Crystal record: Gd3Au2HgGa8 (Immm)

The starting structure is that of Er3Au3Ga8 (Immm), with Er replaced by Gd, and the Au on one of its sites replaced by Hg.

VASP relaxed the atoms and the lattice in PBE+U, with PBE PAW potentials (Ga_d, Gd, Au, Hg), a 520 eV cutoff, Gaussian smearing of 0.1 eV, U = 6 eV on Gd f and 7×7×7 k-points along the computed cell's own vectors. The spins are collinear and spin–orbit coupling is left out, so no moment has an orbital part. An atom's moment is the part within a sphere round it, so the atoms' moments needn't add up to the cell's. In a test, a search of spin orders like the one below ended with antiparallel spins for three in four known antiferromagnets, and with parallel ones for seven in eight ferromagnets.

Computing times, on virtual CPUs of a shared Intel Xeon server
Method | k-points | Work | Runs | Total CPU time
PBE+U (VASP) | 7×7×7 | 1 cell of 14 atoms, relaxed | 8 | 50 h
A total includes any relaxation, mostly from another method's geometry, and further runs for band edges, spin states, other properties or references, whose cells and meshes can differ.

The PBE+U formation energy is against the pure elements, each relaxed by the same method, and has no fitted corrections. In a test on known compounds, such values lay typically 0.05 eV per atom from measured enthalpies, and over 0.18 in one case of ten. It doesn't show whether the crystal is stable against other compounds.

Net spin moment of the 14-atom cell: PBE+U gives 21.80 μB
Formation energy: PBE+U gives −0.489 eV/atom
Volume: PBE+U gives 20.09 Å³ per atom

In PBE+U the state given has parallel spins, and no gap or one of under 0.1 eV. Its spins started with sizes of 7 μB on Gd. The crystal was first relaxed from a start with parallel spins, and two other patterns of signs were then tried at that geometry. The first state is the one given. The nearest other had antiparallel spins that cancel, and lay 4 meV per atom of Gd above it. So small a difference leaves the true order open. The relaxation kept the symmetry of the atoms and their starting spins. Any distortions of under 0.02 Å were then averaged out.

The crystal is orthorhombic, Immm (No. 71), with a = 4.335 Å, b = 10.193 Å, c = 12.727 Å. These and the sites are of the conventional cell, and the computed one has 14 atoms.

Element | Site | Position | Spin moment in PBE+U (μB)
Ga | 8l | 0, 0.2728, 0.3599 | −0.02
Ga | 8l | 0, 0.3758, 0.1665 | −0.02
Gd | 2c | 0, 0, 1/2 | 6.95
Gd | 4i | 0, 0, 0.1859 | 6.95
Au | 4g | 0, 0.2279, 0 | 0.00
Hg | 2b | 1/2, 0, 0 | 0.01